Computed properties of LuNbS4 (C2/c)

LuNbS4 was modelled from LuNbO4 (C2/c) by replacing O by S.

How was it computed?
r2SCAN: meta-GGA DFT (our DFT code), gave the structure
HSE06: hybrid DFT (our DFT code), at the r2SCAN geometry
PBEsol: plane-wave DFT (our DFT code), relaxed for itself
SevenNet-l3i5+D3(BJ): machine-learned potential, relaxed for itself

Computing times, on virtual CPUs of a shared AMD EPYC server
Method | k-points | One run
r2SCAN (our DFT code) | 6×6×7 | 2.2 min on 1 CPU
PBEsol (our DFT code) | 6×6×7 | 94 s on 1 CPU
SCAN+rVV10 (VASP) | 6×6×7 | not given
HSE06 (our DFT code) | 3×3×4 | 54 s on 2 CPUs
DD-RSH-CAM (our DFT code) | 3×3×4 | 57 s on 2 CPUs
SevenNet-l3i5+D3(BJ) | n/a | under 1 s on 1 CPU
PBEsol+DMFT (w2dynamics) | 6×6×6 | not given
One run is the wall time to compute the 12-atom cell from scratch, at fixed geometry with those k-points, plus any analysis of its bands, orbitals and charges, which differs between methods. One run of DD-RSH-CAM (our DFT code) leaves out the run for its permittivity. DMFT's k-points and times are for primitive cells, which can have fewer atoms, and one run covers its bands and all the iterations of its loop.

The formation energy's elemental references include the S8 molecule.

What does the calculation predict?
Property | Method and value
Band gap (eV) | r2SCAN gives 0.47, HSE06 gives 0.86, PBEsol gives 0.04
Formation energy (eV/atom) | r2SCAN gives −1.506, PBEsol gives −1.323, SevenNet-l3i5+D3(BJ) gives −1.393
Volume per atom (Å³) | r2SCAN gives 20.99, PBEsol gives 20.16, SevenNet-l3i5+D3(BJ) gives 20.35
Bulk modulus (GPa) | PBEsol gives 84, SevenNet-l3i5+D3(BJ) gives 75
Harmonic-mean electron mass (m_e) | r2SCAN gives 0.397
Harmonic-mean hole mass (m_e) | r2SCAN gives 0.44

In r2SCAN the gap is indirect; the valence edge is mainly S p; the conduction edge is mainly Nb d. Dynamical mean-field theory (PBEsol+DMFT in w2dynamics; U = 3.1 eV and J = 0.48 eV on Nb d; a static U of 3 eV on S p; no 4f states) describes the paramagnet at 600 K. Such results depend on U and J, and a gap is typically 0.6 eV off. The paramagnet is an insulator, whose states are 6% Nb d just below the gap and 68% just above. It has a gap of about 0.6 eV and no large unscreened d moment.

What is known of its stability?
At 0 K, r2SCAN finds no imaginary vibration at the zone centre.

Where are the atoms?
{"space_group": "C2/c (No. 15)", "abc_angstrom": [7.76, 13.335, 6.103], "angles": [90, 127.1, 90], "sites": [["S", "8f", 0.1289, 0.2909, 0.1165], ["S", "8f", 0.2402, 0.0344, 0.2598], ["Nb", "4e", 0, 0.4136, 0.25], ["Lu", "4e", 0, 0.1286, 0.75]]}

Lu has 8 S at 2.70 to 2.84 Å; Nb has 6 S at 2.31 to 2.61 Å.